Relaxed structures: Sr2Si

Biaxial strain was applied to Sr2Si in the (001) plane. Positive strain is tensile. The atoms and the rest of the lattice relaxed, so that the only stress is the imposed one.

Sr2Si (Fm-3m), relaxed in PBEsol (Quantum ESPRESSO):
{"group": "Fm-3m", "cell": {"a": 7.53}, "sites": [["Si", "4a", 0, 0, 0], ["Sr", "8c", 0.25, 0.25, 0.25]]}

Sr2Si (Fm-3m), relaxed in GAM (VASP):
{"group": "Fm-3m", "cell": {"a": 7.569}, "sites": [["Si", "4a", 0, 0, 0], ["Sr", "8c", 0.25, 0.25, 0.25]]}

Sr2Si (Fm-3m), relaxed in vdW-DF-cx (SIESTA):
{"group": "Fm-3m", "cell": {"a": 7.561}, "sites": [["Si", "4a", 0, 0, 0], ["Sr", "8c", 0.25, 0.25, 0.25]]}

Sr2Si (Fm-3m), -1.6% biaxial strain in the (001) plane, relaxed in r2SCAN (VASP):
{"group": "I4/mmm", "cell": {"a": 5.309, "c": 7.673}, "sites": [["Si", "2a", 0, 0, 0], ["Sr", "4d", 0, 0.5, 0.25]]}

Sr2Si (Fm-3m), -1.6% biaxial strain in the (001) plane, relaxed in PBEsol (Quantum ESPRESSO):
{"group": "I4/mmm", "cell": {"a": 5.24, "c": 7.579}, "sites": [["Si", "2a", 0, 0, 0], ["Sr", "4d", 0, 0.5, 0.25]]}

Sr2Si (Fm-3m), -1.6% biaxial strain in the (001) plane, relaxed in GAM (VASP):
{"group": "I4/mmm", "cell": {"a": 5.266, "c": 7.613}, "sites": [["Si", "2a", 0, 0, 0], ["Sr", "4d", 0, 0.5, 0.25]]}

Sr2Si (Fm-3m), -1.6% biaxial strain in the (001) plane, relaxed in vdW-DF-cx (SIESTA):
{"group": "I4/mmm", "cell": {"a": 5.261, "c": 7.61}, "sites": [["Si", "2a", 0, 0, 0], ["Sr", "4d", 0, 0.5, 0.25]]}

Sr2Si (Fm-3m), -0.8% biaxial strain in the (001) plane, relaxed in r2SCAN (VASP):
{"group": "I4/mmm", "cell": {"a": 5.352, "c": 7.651}, "sites": [["Si", "2a", 0, 0, 0], ["Sr", "4d", 0, 0.5, 0.25]]}

Sr2Si (Fm-3m), -0.8% biaxial strain in the (001) plane, relaxed in PBEsol (Quantum ESPRESSO):
{"group": "I4/mmm", "cell": {"a": 5.282, "c": 7.554}, "sites": [["Si", "2a", 0, 0, 0], ["Sr", "4d", 0, 0.5, 0.25]]}

Sr2Si (Fm-3m), -0.8% biaxial strain in the (001) plane, relaxed in GAM (VASP):
{"group": "I4/mmm", "cell": {"a": 5.309, "c": 7.59}, "sites": [["Si", "2a", 0, 0, 0], ["Sr", "4d", 0, 0.5, 0.25]]}

Sr2Si (Fm-3m), -0.8% biaxial strain in the (001) plane, relaxed in vdW-DF-cx (SIESTA):
{"group": "I4/mmm", "cell": {"a": 5.303, "c": 7.584}, "sites": [["Si", "2a", 0, 0, 0], ["Sr", "4d", 0, 0.5, 0.25]]}

Sr2Si (Fm-3m), +0.8% biaxial strain in the (001) plane, relaxed in r2SCAN (VASP):
{"group": "I4/mmm", "cell": {"a": 5.439, "c": 7.612}, "sites": [["Si", "2a", 0, 0, 0], ["Sr", "4d", 0, 0.5, 0.25]]}

Sr2Si (Fm-3m), +0.8% biaxial strain in the (001) plane, relaxed in PBEsol (Quantum ESPRESSO):
{"group": "I4/mmm", "cell": {"a": 5.367, "c": 7.508}, "sites": [["Si", "2a", 0, 0, 0], ["Sr", "4d", 0, 0.5, 0.25]]}

Sr2Si (Fm-3m), +0.8% biaxial strain in the (001) plane, relaxed in GAM (VASP):
{"group": "I4/mmm", "cell": {"a": 5.395, "c": 7.548}, "sites": [["Si", "2a", 0, 0, 0], ["Sr", "4d", 0, 0.5, 0.25]]}

Sr2Si (Fm-3m), +0.8% biaxial strain in the (001) plane, relaxed in vdW-DF-cx (SIESTA):
{"group": "I4/mmm", "cell": {"a": 5.389, "c": 7.54}, "sites": [["Si", "2a", 0, 0, 0], ["Sr", "4d", 0, 0.5, 0.25]]}

Sr2Si (Fm-3m), +1.6% biaxial strain in the (001) plane, relaxed in r2SCAN (VASP):
{"group": "I4/mmm", "cell": {"a": 5.482, "c": 7.594}, "sites": [["Si", "2a", 0, 0, 0], ["Sr", "4d", 0, 0.5, 0.25]]}

Sr2Si (Fm-3m), +1.6% biaxial strain in the (001) plane, relaxed in PBEsol (Quantum ESPRESSO):
{"group": "I4/mmm", "cell": {"a": 5.41, "c": 7.487}, "sites": [["Si", "2a", 0, 0, 0], ["Sr", "4d", 0, 0.5, 0.25]]}

Sr2Si (Fm-3m), +1.6% biaxial strain in the (001) plane, relaxed in GAM (VASP):
{"group": "I4/mmm", "cell": {"a": 5.437, "c": 7.53}, "sites": [["Si", "2a", 0, 0, 0], ["Sr", "4d", 0, 0.5, 0.25]]}

Sr2Si (Fm-3m), +1.6% biaxial strain in the (001) plane, relaxed in vdW-DF-cx (SIESTA):
{"group": "I4/mmm", "cell": {"a": 5.432, "c": 7.519}, "sites": [["Si", "2a", 0, 0, 0], ["Sr", "4d", 0, 0.5, 0.25]]}

Sr2Si (Fm-3m), +1.6% biaxial strain in the (001) plane, other dimensions held, relaxed in r2SCAN (VASP):
{"group": "I4/mmm", "cell": {"a": 5.482, "c": 7.631}, "sites": [["Si", "2a", 0, 0, 0], ["Sr", "4d", 0, 0.5, 0.25]]}

Sr2Si (Fm-3m), +1.6% biaxial strain in the (001) plane, other dimensions held, relaxed in PBEsol (Quantum ESPRESSO):
{"group": "I4/mmm", "cell": {"a": 5.41, "c": 7.53}, "sites": [["Si", "2a", 0, 0, 0], ["Sr", "4d", 0, 0.5, 0.25]]}

Sr2Si (Fm-3m), +1.6% biaxial strain in the (001) plane, other dimensions held, relaxed in GAM (VASP):
{"group": "I4/mmm", "cell": {"a": 5.437, "c": 7.569}, "sites": [["Si", "2a", 0, 0, 0], ["Sr", "4d", 0, 0.5, 0.25]]}

Sr2Si (Fm-3m), +1.6% biaxial strain in the (001) plane, other dimensions held, relaxed in vdW-DF-cx (SIESTA):
{"group": "I4/mmm", "cell": {"a": 5.432, "c": 7.561}, "sites": [["Si", "2a", 0, 0, 0], ["Sr", "4d", 0, 0.5, 0.25]]}
